Relaxed structures: Mg2H2O3

One point defect at a time was put into Mg2H2O3: H vacancy; O interstitial. The perfect cell has 28 atoms. Its lattice was held, and the atoms relaxed.

Mg2H2O3 (P-3m1), relaxed in LDA (CP2K):
{"group": "P-3m1", "cell": {"a": 3.046, "c": 7.14}, "sites": [["H", "2d", "1/3", "2/3", 0.5471], ["Mg", "2d", "1/3", "2/3", 0.1696], ["O", "1a", 0, 0, 0], ["O", "2d", "1/3", "2/3", 0.6837]]}

A neutral H vacancy in Mg2H2O3 (P-3m1), 28-atom cell, spin-polarized, relaxed in r2SCAN+D3(BJ) (VASP):
{"group": "P3m1", "cell": {"a": 6.069, "c": 7.216}, "sites": [["H", "1c", "2/3", "1/3", 0.4443], ["H", "3d", 0.1949, 0.3897, 0.4422], ["H", "3d", 0.3026, 0.1513, 0.5546], ["Mg", "1b", "1/3", "2/3", 0.1606], ["Mg", "1c", "2/3", "1/3", 0.8255], ["Mg", "3d", 0.1637, 0.3274, 0.8326], ["Mg", "3d", 0.333, 0.1665, 0.1717], ["O", "1a", 0, 0, 0.0063], ["O", "1b", "1/3", "2/3", 0.6987], ["O", "1c", "2/3", "1/3", 0.3109], ["O", "3d", 0.1688, 0.3376, 0.3141], ["O", "3d", 0.3304, 0.1652, 0.6864], ["O", "3d", 0.5003, 0.0005, 0.9969]]}

A neutral H vacancy in Mg2H2O3 (P-3m1), 28-atom cell, spin-polarized, relaxed in rev-vdW-DF2 (VASP):
{"group": "P3m1", "cell": {"a": 6.14, "c": 7.347}, "sites": [["H", "1b", "1/3", "2/3", 0.4389], ["H", "3d", 0.2762, 0.1381, 0.4392], ["H", "3d", 0.5132, 0.0265, 0.559], ["Mg", "1a", 0, 0, 0.1601], ["Mg", "1b", "1/3", "2/3", 0.8273], ["Mg", "3d", 0.3363, 0.1681, 0.8313], ["Mg", "3d", 0.5011, 0.0022, 0.1709], ["O", "1a", 0, 0, 0.7012], ["O", "1b", "1/3", "2/3", 0.3064], ["O", "1c", "2/3", "1/3", 0.0062], ["O", "3d", 0.1673, 0.3346, 0.9981], ["O", "3d", 0.3284, 0.1642, 0.3118], ["O", "3d", 0.5011, 0.0022, 0.6902]]}

A neutral O interstitial in Mg2H2O3 (P-3m1), 28-atom cell, relaxed in r2SCAN+D3(BJ) (VASP):
29
Lattice="3.0344 -5.2557 0 3.0344 5.2557 0 0 0 7.2158" pbc="T T T"
O 4.552 2.538 0.04
O 1.517 2.58 0.021
O 3.043 -0.026 0.057
O 3.026 5.23 0.057
Mg 3.003 -3.575 1.225
Mg 1.517 -0.96 1.15
Mg 4.552 -0.913 1.241
Mg 3.066 1.68 1.225
O 3.085 -1.845 2.193
O 2.983 3.411 2.193
O 4.552 0.823 2.331
O 1.517 0.896 2.352
H 1.517 1.619 2.996
H 2.746 -1.68 3.089
H 3.323 3.576 3.089
H 4.552 0.591 3.265
H 1.517 -0.152 3.461
O 1.517 -1.066 3.907
H 2.89 -3.481 4.044
H 3.178 1.775 4.044
H 4.552 -1.184 4.067
O 3.027 -3.525 4.995
O 4.552 -0.921 4.994
O 3.042 1.731 4.995
O 1.517 -0.871 5.313
Mg 4.552 0.832 6.029
Mg 3.074 -1.812 6.09
Mg 1.517 0.924 6.069
Mg 2.995 3.443 6.09

A neutral O interstitial in Mg2H2O3 (P-3m1), 28-atom cell, relaxed in rev-vdW-DF2 (VASP):
29
Lattice="3.0702 -5.3177 0 3.0702 5.3177 0 0 0 7.3473" pbc="T T T"
O 1.535 2.6 0.029
O 4.605 2.558 0.032
O 3.075 -0.041 0.063
O 3.065 5.277 0.063
Mg 3.034 -3.629 1.236
Mg 1.535 -0.989 1.157
Mg 3.106 1.688 1.236
Mg 4.605 -0.944 1.268
O 3.11 -1.881 2.224
O 3.03 3.437 2.224
O 4.605 0.813 2.336
O 1.535 0.924 2.397
H 1.535 1.723 2.965
H 2.766 -1.701 3.13
H 3.375 3.616 3.13
H 4.605 0.692 3.3
H 1.535 -0.112 3.539
O 1.535 -1.05 3.973
H 3.005 -3.546 4.15
H 3.135 1.771 4.15
H 4.605 -1.132 4.164
O 3.065 -3.585 5.119
O 4.605 -0.946 5.12
O 3.075 1.732 5.119
O 1.535 -0.895 5.404
Mg 4.605 0.828 6.145
Mg 3.109 -1.846 6.201
Mg 1.535 0.914 6.198
Mg 3.031 3.472 6.201

A neutral O interstitial in Mg2H2O3 (P-3m1), 28-atom cell, relaxed in LDA (CP2K):
29
Lattice="3.0462 -5.2762 0 3.0462 5.2762 0 0 0 7.1402" pbc="T T T"
O 4.569 2.509 0.034
O 1.523 2.56 0.034
O 3.05 -0.062 0.073
O 3.043 5.214 0.073
Mg 1.523 -1.033 1.121
Mg 3.005 -3.624 1.229
Mg 3.087 1.653 1.229
Mg 4.569 -0.957 1.263
O 3.096 -1.894 2.227
O 2.996 3.382 2.227
O 4.569 0.783 2.329
O 1.523 0.993 2.417
H 1.523 1.864 2.887
H 2.667 -1.63 3.094
H 3.425 3.646 3.094
H 4.569 0.603 3.29
H 1.523 0.059 3.377
O 1.523 -0.946 3.82
H 2.964 -3.525 3.964
H 4.569 -1.203 3.972
H 3.128 1.751 3.964
O 3.036 -3.576 4.937
O 4.569 -0.958 4.92
O 3.057 1.701 4.937
O 1.523 -0.904 5.231
Mg 4.569 0.799 5.948
Mg 3.087 -1.85 5.992
Mg 1.523 0.892 5.997
Mg 3.005 3.426 5.992
